Crystal record: Sn7Ge3Si2 (P3m1)

The starting structure is that of Sn (Fd-3m), with 1/4 of the Sn replaced by Ge and 1/6 of the Sn replaced by Si in one ordered arrangement.

Method
Structure relaxed by PBE in the program VASP. Relaxed separately: the machine-learned potential PET-MAD-S 1.6.

Computing times, on virtual CPUs of a shared server
Method | k-points | One run
PBE (VASP) | 7×7×1 | 4.9 min on 1 CPU
PET-MAD-S 1.6 | n/a | under 1 s on 1 CPU
One run is the wall time to compute the 12-atom cell from scratch, at fixed geometry with those k-points, plus any analysis of its bands, orbitals and charges, which differs between methods.

Structure
data_Sn7Ge3Si2
_symmetry_space_group_name_H-M 'P3m1'
_symmetry_Int_Tables_number 156
_cell_length_a 4.414
_cell_length_b 4.414
_cell_length_c 21.65
_cell_angle_alpha 90
_cell_angle_beta 90
_cell_angle_gamma 120
loop_
_atom_site_label
_atom_site_fract_x
_atom_site_fract_y
_atom_site_fract_z
Si1 0.6667 0.3333 0.4542
Si2 0.6667 0.3333 0.5634
Ge1 0 0 0.1426
Ge2 0 0 0.2581
Ge3 0.3333 0.6667 0.4228
Sn1 0.6667 0.3333 0.1025
Sn2 0.3333 0.6667 0.2982
Sn3 0 0 0.6012
Sn4 0 0 0.7336
Sn5 0.3333 0.6667 0.7859
Sn6 0.3333 0.6667 0.9174
Sn7 0.6667 0.3333 0.97

Properties
Method | Formation energy (eV/atom) | Bulk modulus (GPa)
PBE | 0.100 | 45
PET-MAD-S 1.6 | 0.097 | 49

mBJ in the program VASP has no result, as it failed a test of convergence.

Stability
At 0 K, PBE finds no imaginary vibration at the zone centre. In PBE it is unstable against its elements.